Crystal record: Eu2Zr2Si3Sb5 (P-4m2)

The starting structure is that of Zr4Si3Sb5 (P-4m2), with the Zr on one of its sites replaced by Eu.

VASP relaxed the atoms and the lattice in PBE+U, with PBE PAW potentials (Si, Zr_sv, Sb, Eu), a 520 eV cutoff, Gaussian smearing of 0.1 eV, U = 6 eV on Eu f and 7×7×2 k-points along the computed cell's own vectors. The spins are collinear and spin–orbit coupling is left out, so no moment has an orbital part. An atom's moment is the part within a sphere round it, so the atoms' moments needn't add up to the cell's. In a test, a search of spin orders like the one below ended with antiparallel spins for three in four known antiferromagnets, and with parallel ones for seven in eight ferromagnets.

Computing times, on virtual CPUs of a shared Intel Xeon server
Method | k-points | Work | Runs | Total CPU time
PBE+U (VASP) | 7×7×2 | 1 cell of 12 atoms, relaxed | 7 | 53 h
A total includes any relaxation, mostly from another method's geometry, and further runs for band edges, spin states, other properties or references, whose cells and meshes can differ.

The PBE+U formation energy is against the pure elements, each relaxed by the same method, and has no fitted corrections. In a test on known compounds, such values lay typically 0.05 eV per atom from measured enthalpies, and over 0.18 in one case of ten. It doesn't show whether the crystal is stable against other compounds.

Net spin moment of the 12-atom cell: PBE+U gives 14.46 μB
Formation energy: PBE+U gives −0.458 eV/atom
Volume: PBE+U gives 24.59 Å³ per atom

In PBE+U the state given has parallel spins, and no gap or one of under 0.1 eV. Its spins started with sizes of 7 μB on Eu. The crystal was first relaxed from a start with parallel spins, and one other pattern of signs was then tried at that geometry. The first state is the one given. The other had antiparallel spins that cancel, and lay 6 meV per atom of Eu above it. So small a difference leaves the true order open. The relaxation kept the symmetry of the atoms and their starting spins. Any distortions of under 0.02 Å were then averaged out.

The crystal is tetragonal (P-4m2). Its 12-atom cell in POSCAR format:
Eu2Zr2Si3Sb5
1.0
3.8789 0 0
0 3.8789 0
0 0 19.6129
Si Zr Sb Eu
3 2 5 2
Direct
0.5 0.5 0.5
0 0 0
0 0 0.5
0.5 0 0.3929
0 0.5 0.6071
0.5 0 0.2376
0.5 0 0.6633
0 0.5 0.3367
0 0.5 0.7624
0.5 0.5 0
0.5 0 0.8614
0 0.5 0.1386

Spin moments in μB, in the same order of atoms:
PBE+U: 0.00 0.02 0.00 −0.01 −0.01 −0.01 0.00 0.00 −0.01 0.01 6.75 6.75